Crystal record: HfCoPt6 (P4/mmm)

HfCoPt6 was built from MnCoPt6 (P4/mmm; itself made from FePt3 by substitution) by replacing Mn by Hf.

The DFT code relaxed the cell in PBEsol, with the DFT code's soft PAW datasets, plane waves to 420 eV, Gaussian smearing of 0.1 eV. That geometry also served for r2SCAN. A copy was also relaxed with the machine-learned potential SevenNet-l3i5.

Computing times, on virtual CPUs of a shared Intel Xeon (Granite Rapids) server
Method | k-points | One run
PBEsol | 8×8×2 | 92 s on 12 CPUs
r2SCAN | 8×8×2 | 4.6 min on 6 CPUs
SevenNet-l3i5 | n/a | 1.8 s on 1 CPU
One run is the wall time to compute the 16-atom cell from scratch, at fixed geometry with those k-points, plus any analysis of its bands, orbitals and charges, which differs between methods.

The density of states is a broadened average over interpolated bands, and can be 20% or more from the value at the Fermi level itself. Bulk HfCoPt6 was computed with one antiparallel order, which can lower its symmetry. At its relaxed geometry under PBEsol, the parallel order ends within 15 meV per magnetic atom, so the true order is left open.

Property | Method and value
Formation energy (eV/atom) | PBEsol gives −0.547, SevenNet-l3i5 gives −0.589
Volume per atom (Å³) | PBEsol gives 15.00, SevenNet-l3i5 gives 15.63
Bulk modulus (GPa) | SevenNet-l3i5 gives 236
Density of states within 0.4 eV of E_F (states/eV per atom) | PBEsol gives 1.02, r2SCAN gives 0.64

It has no band gap in PBEsol, and the states at the Fermi level are mainly Pt d and Co d.

At 0 K, SevenNet-l3i5 finds no imaginary vibration in a supercell of 64 atoms.

The crystal is tetragonal (P4/mmm). Its 16-atom cell in fractional coordinates:
a, b, c = 3.922, 3.922, 15.604 Å; α, β, γ = 90°, 90°, 90°
Hf 0 0 0.25
Hf 0 0 0.75
Co 0 0 0
Co 0 0 0.5
Pt 0.5 0.5 0
Pt 0.5 0 0.1212
Pt 0 0.5 0.1212
Pt 0.5 0.5 0.25
Pt 0.5 0 0.3788
Pt 0 0.5 0.3788
Pt 0.5 0.5 0.5
Pt 0.5 0 0.6212
Pt 0 0.5 0.6212
Pt 0.5 0.5 0.75
Pt 0.5 0 0.8788
Pt 0 0.5 0.8788